Relaxed structures: La2MnIr4As3

In La2MnIr4As3, one As atom in 9 (4-fold site) was replaced by P or Ge. All runs used one cell of 30 atoms, in which the atoms and the lattice relaxed.

La2MnIr4As3 (P-4m2), spin-polarized, not the ground state, relaxed in r2SCAN:
{"group": "P-4m2", "cell": {"a": 4.203, "c": 10.494}, "sites": [["As", "1b", 0.5, 0.5, 0], ["As", "2g", 0, 0.5, 0.3652], ["Ir", "1c", 0.5, 0.5, 0.5], ["Ir", "1d", 0, 0, 0.5], ["Ir", "2g", 0, 0.5, 0.1342], ["La", "2g", 0, 0.5, 0.7521], ["Mn", "1a", 0, 0, 0]]}

P substituting for As (4-fold site) in La2MnIr4As3 (P-4m2), 1 in 9, spin-polarized, not the ground state, relaxed in r2SCAN:
{"group": "C222", "cell": {"a": 5.946, "b": 17.838, "c": 10.403}, "sites": [["As", "4g", 0, 0.1657, 0], ["As", "4k", 0.25, 0.25, 0.3656], ["As", "8l", 0.2497, 0.0833, 0.6369], ["Ir", "2c", 0, 0.5, 0.5], ["Ir", "2d", 0, 0, 0.5], ["Ir", "4h", 0, 0.1662, 0.5], ["Ir", "4h", 0, 0.3338, 0.5], ["Ir", "4k", 0.25, 0.25, 0.1333], ["Ir", "8l", 0.2405, 0.4197, 0.8713], ["La", "4k", 0.25, 0.25, 0.7522], ["La", "8l", 0.2495, 0.4169, 0.2459], ["Mn", "2a", 0, 0, 0], ["Mn", "4g", 0, 0.3327, 0], ["P", "2b", 0, 0.5, 0]]}

P substituting for As (4-fold site) in La2MnIr4As3 (P-4m2), 1 in 9, spin-polarized, not the ground state, relaxed in PBEsol:
{"group": "C222", "cell": {"a": 5.916, "b": 17.748, "c": 10.143}, "sites": [["As", "4g", 0, 0.1657, 0], ["As", "4k", 0.25, 0.25, 0.3622], ["As", "8l", 0.2499, 0.4168, 0.6398], ["Ir", "2c", 0, 0.5, 0.5], ["Ir", "2d", 0, 0, 0.5], ["Ir", "4h", 0, 0.1663, 0.5], ["Ir", "4h", 0, 0.3337, 0.5], ["Ir", "4k", 0.25, 0.25, 0.123], ["Ir", "8l", 0.2429, 0.4191, 0.881], ["La", "4k", 0.25, 0.25, 0.7562], ["La", "8l", 0.2497, 0.4171, 0.2426], ["Mn", "2a", 0, 0, 0], ["Mn", "4g", 0, 0.3334, 0], ["P", "2b", 0, 0.5, 0]]}

Ge substituting for As (4-fold site) in La2MnIr4As3 (P-4m2), 1 in 9, spin-polarized, not the ground state, relaxed in r2SCAN:
{"group": "C222", "cell": {"a": 5.942, "b": 17.825, "c": 10.511}, "sites": [["As", "4g", 0, 0.1669, 0], ["As", "4k", 0.25, 0.25, 0.3649], ["As", "8l", 0.2498, 0.0835, 0.6338], ["Ge", "2b", 0, 0.5, 0], ["Ir", "2c", 0, 0.5, 0.5], ["Ir", "2d", 0, 0, 0.5], ["Ir", "4h", 0, 0.167, 0.5], ["Ir", "4h", 0, 0.3331, 0.5], ["Ir", "4k", 0.25, 0.25, 0.134], ["Ir", "8l", 0.2475, 0.0838, 0.8637], ["La", "4k", 0.25, 0.25, 0.7533], ["La", "8l", 0.2482, 0.4172, 0.2474], ["Mn", "2a", 0, 0, 0], ["Mn", "4g", 0, 0.3353, 0]]}

Ge substituting for As (4-fold site) in La2MnIr4As3 (P-4m2), 1 in 9, spin-polarized, not the ground state, relaxed in PBEsol:
{"group": "C222", "cell": {"a": 5.917, "b": 17.751, "c": 10.228}, "sites": [["As", "4g", 0, 0.1669, 0], ["As", "4k", 0.25, 0.25, 0.3613], ["As", "8l", 0.2498, 0.0835, 0.6373], ["Ge", "2b", 0, 0.5, 0], ["Ir", "2c", 0, 0.5, 0.5], ["Ir", "2d", 0, 0, 0.5], ["Ir", "4h", 0, 0.167, 0.5], ["Ir", "4h", 0, 0.3332, 0.5], ["Ir", "4k", 0.25, 0.25, 0.1237], ["Ir", "8l", 0.2475, 0.0837, 0.8738], ["La", "4k", 0.25, 0.25, 0.7567], ["La", "8l", 0.2484, 0.4169, 0.2442], ["Mn", "2a", 0, 0, 0], ["Mn", "4g", 0, 0.3357, 0]]}
